In4GaB3Al2Sb10 (C2)

This crystal was modelled from In2Ga2AlSb5 (Imm2; itself made from GaSb by substitution) by rearranging the Al and Ga atoms into a pattern of space group C2221, then replacing 75% of the Ga by B in an ordered pattern.

VASP relaxed the cell in r2SCAN, with PBE PAW potentials (B, Al, Ga_d, In_d, Sb), a 520 eV cutoff, Gaussian smearing of 0.02 eV. That geometry also served for the hybrid HSE06 (VASP). A copy was also relaxed with PBEsol (VASP).

Computing times, on virtual CPUs of a shared Intel Xeon server
Method | k-points | One run
r2SCAN (VASP) | 3×3×3 | not given
r2SCAN (GPAW) | 3×3×3 | 52 min on 8 CPUs
PBEsol (VASP) | 3×3×3 | not given
HSE06 (VASP) | 2×2×2 | not given
One run is the wall time to compute the 20-atom cell from scratch, at fixed geometry with those k-points, plus any analysis of its bands, orbitals and charges, which differs between methods.

The crystal is monoclinic (C2). Its primitive cell in POSCAR format:
In4GaB3Al2Sb10
1.0
4.2449 4.2542 0
4.2916 -4.2906 0
-2.1458 2.1453 -15.1692
Al B Ga In Sb
2 3 1 4 10
Direct
0 0.6049 0.2099
0.5 0.6971 0.3943
0.5 0.106 0.212
0 0.1924 0.3849
0.5 0.9017 0.8034
0 0.3968 0.7937
0.5 0.5004 0.0008
0 0.0048 0.0097
0 0.7995 0.599
0.5 0.2946 0.5892
0.281 0.2954 0.1231
0.719 0.8276 0.1231
0.2521 0.9406 0.3001
0.7479 0.3595 0.3001
0.2097 0.4654 0.4772
0.7903 0.0118 0.4772
0.2864 0.0792 0.7109
0.7136 0.6317 0.7109
0.2629 0.7158 0.8875
0.7371 0.1716 0.8875

Band gap (eV): r2SCAN gives 0.26, HSE06 gives 0.67, PBEsol gives 0.03
Formation energy (eV/atom): r2SCAN gives 0.071, PBEsol gives 0.178
Volume per atom (Å³): r2SCAN gives 27.66, PBEsol gives 27.20

The r2SCAN gap is so narrow that the bands may be crossed or inverted.

At 0 K, the machine-learned potential PET-OMat-S finds no imaginary vibration in a supercell of 80 atoms. In r2SCAN it is unstable against its elements.